Relaxed structures: TaCu3

In TaCu3, every Ta atom was replaced by Ti, Nb or Mo. Each began in the structure of TaCu3, and the atoms and the lattice relaxed within its symmetry.

TaCu3 (P4/mmm), relaxed in PBEsol (our DFT code):
{"group": "P4/mmm", "cell": {"a": 2.712, "c": 7.057}, "sites": [["Cu", "1b", 0, 0, 0.5], ["Cu", "2h", 0.5, 0.5, 0.2762], ["Ta", "1a", 0, 0, 0]]}

TaCu3 (P4/mmm), relaxed in BEEF-vdW (VASP):
{"group": "P4/mmm", "cell": {"a": 2.753, "c": 7.323}, "sites": [["Cu", "1b", 0, 0, 0.5], ["Cu", "2h", 0.5, 0.5, 0.2727], ["Ta", "1a", 0, 0, 0]]}

TaCu3 (P4/mmm), relaxed in LDA (Quantum ESPRESSO):
{"group": "P4/mmm", "cell": {"a": 2.676, "c": 7.01}, "sites": [["Cu", "1b", 0, 0, 0.5], ["Cu", "2h", 0.5, 0.5, 0.2771], ["Ta", "1a", 0, 0, 0]]}

TaCu3 (P4/mmm), relaxed in r2SCAN (our DFT code):
{"group": "P4/mmm", "cell": {"a": 2.779, "c": 6.808}, "sites": [["Cu", "1b", 0, 0, 0.5], ["Cu", "2h", 0.5, 0.5, 0.279], ["Ta", "1a", 0, 0, 0]]}

TiCu3 (P4/mmm), relaxed in BEEF-vdW (VASP):
{"group": "P4/mmm", "cell": {"a": 2.68, "c": 7.459}, "sites": [["Cu", "1b", 0, 0, 0.5], ["Cu", "2h", 0.5, 0.5, 0.2658], ["Ti", "1a", 0, 0, 0]]}

TiCu3 (P4/mmm), relaxed in LDA (Quantum ESPRESSO):
{"group": "P4/mmm", "cell": {"a": 2.563, "c": 7.284}, "sites": [["Cu", "1b", 0, 0, 0.5], ["Cu", "2h", 0.5, 0.5, 0.2687], ["Ti", "1a", 0, 0, 0]]}

TiCu3 (P4/mmm), relaxed in r2SCAN (our DFT code):
{"group": "P4/mmm", "cell": {"a": 2.664, "c": 7.156}, "sites": [["Cu", "1b", 0, 0, 0.5], ["Cu", "2h", 0.5, 0.5, 0.2702], ["Ti", "1a", 0, 0, 0]]}

NbCu3 (P4/mmm), relaxed in BEEF-vdW (VASP):
{"group": "P4/mmm", "cell": {"a": 2.694, "c": 7.612}, "sites": [["Cu", "1b", 0, 0, 0.5], ["Cu", "2h", 0.5, 0.5, 0.2731], ["Nb", "1a", 0, 0, 0]]}

NbCu3 (P4/mmm), relaxed in LDA (Quantum ESPRESSO):
{"group": "P4/mmm", "cell": {"a": 2.618, "c": 7.297}, "sites": [["Cu", "1b", 0, 0, 0.5], ["Cu", "2h", 0.5, 0.5, 0.277], ["Nb", "1a", 0, 0, 0]]}

MoCu3 (P4/mmm), relaxed in PBEsol (our DFT code):
{"group": "P4/mmm", "cell": {"a": 2.577, "c": 7.437}, "sites": [["Cu", "1b", 0, 0, 0.5], ["Cu", "2h", 0.5, 0.5, 0.2676], ["Mo", "1a", 0, 0, 0]]}

MoCu3 (P4/mmm), relaxed in BEEF-vdW (VASP):
{"group": "P4/mmm", "cell": {"a": 2.621, "c": 7.668}, "sites": [["Cu", "1b", 0, 0, 0.5], ["Cu", "2h", 0.5, 0.5, 0.2655], ["Mo", "1a", 0, 0, 0]]}

MoCu3 (P4/mmm), relaxed in LDA (Quantum ESPRESSO):
{"group": "P4/mmm", "cell": {"a": 2.554, "c": 7.343}, "sites": [["Cu", "1b", 0, 0, 0.5], ["Cu", "2h", 0.5, 0.5, 0.2686], ["Mo", "1a", 0, 0, 0]]}

MoCu3 (P4/mmm), relaxed in r2SCAN (our DFT code):
{"group": "P4/mmm", "cell": {"a": 2.586, "c": 7.486}, "sites": [["Cu", "1b", 0, 0, 0.5], ["Cu", "2h", 0.5, 0.5, 0.2686], ["Mo", "1a", 0, 0, 0]]}

MoCu3 (P4/mmm), held on the lattice of TaCu3, relaxed in PBEsol (our DFT code):
{"group": "P4/mmm", "cell": {"a": 2.712, "c": 7.058}, "sites": [["Cu", "1b", 0, 0, 0.5], ["Cu", "2h", 0.5, 0.5, 0.2686], ["Mo", "1a", 0, 0, 0]]}

MoCu3 (P4/mmm), held on the lattice of TaCu3, relaxed in BEEF-vdW (VASP):
{"group": "P4/mmm", "cell": {"a": 2.752, "c": 7.327}, "sites": [["Cu", "1b", 0, 0, 0.5], ["Cu", "2h", 0.5, 0.5, 0.2656], ["Mo", "1a", 0, 0, 0]]}

MoCu3 (P4/mmm), held on the lattice of TaCu3, relaxed in LDA (Quantum ESPRESSO):
{"group": "P4/mmm", "cell": {"a": 2.676, "c": 7.01}, "sites": [["Cu", "1b", 0, 0, 0.5], ["Cu", "2h", 0.5, 0.5, 0.2697], ["Mo", "1a", 0, 0, 0]]}

MoCu3 (P4/mmm), held on the lattice of TaCu3, relaxed in r2SCAN (our DFT code):
{"group": "P4/mmm", "cell": {"a": 2.78, "c": 6.801}, "sites": [["Cu", "1b", 0, 0, 0.5], ["Cu", "2h", 0.5, 0.5, 0.2711], ["Mo", "1a", 0, 0, 0]]}
